Orthorhombic Cu2ClI from first principles

The starting structure is that of CuCl (P6_3mc), with 1/2 of the Cl replaced by I in one ordered arrangement.

PBE: plane-wave DFT (Quantum ESPRESSO), gave the structure
PET-OMAD-S: machine-learned potential, relaxed for itself

Computing times, on virtual CPUs of a shared server
Method | k-points | One run
PBE (Quantum ESPRESSO) | 6×4×4 | 2.1 min on 8 CPUs
PET-OMAD-S | n/a | under 1 s on 1 CPU
One run is the wall time to compute the 8-atom cell from scratch, at fixed geometry with those k-points, plus any analysis of its bands, orbitals and charges, which differs between methods.

Spin-orbit coupling is left out of the properties listed below, though the crystal holds I. The formation energy's elemental references include the I2 molecule.

The crystal is orthorhombic (Pmc21). Its primitive cell in JSON:
{"lattice_angstrom": [[4.0992, 0.0, 0.0], [0.0, 6.9499, 0.0], [0.0, 0.0, 6.687]], "species": ["Cl", "Cl", "Cu", "Cu", "Cu", "Cu", "I", "I"], "fractional": [[0.5, 0.8362, 0.4993], [0.5, 0.1638, 0.9993], [0.5, 0.85, 0.1476], [0.5, 0.15, 0.6476], [0.0, 0.3148, 0.1075], [0.0, 0.6852, 0.6075], [0.0, 0.3255, 0.4957], [0.0, 0.6745, 0.9957]]}

Cu has 2 Cl at 2.35 to 2.41 and 2 I at 2.59 to 2.61 Å.

Property | PBE | PET-OMAD-S
Band gap (eV) | 0.81 | n/a
Formation energy (eV/atom) | −0.300 | −0.306
Volume per atom (Å³) | 23.81 | 22.25
Bulk modulus (GPa) | n/a | 54
Shear modulus (GPa) | n/a | 12
Highest TO phonon at Γ (cm⁻¹) | n/a | 231

In PBE the gap is direct; the valence edge is mainly Cu d. Local-orbital PBE+D3(BJ) in the program GPAW disagrees on the band gap, giving 0.52 eV.

At 0 K, PBE in the program GPAW finds no imaginary vibration at the zone centre.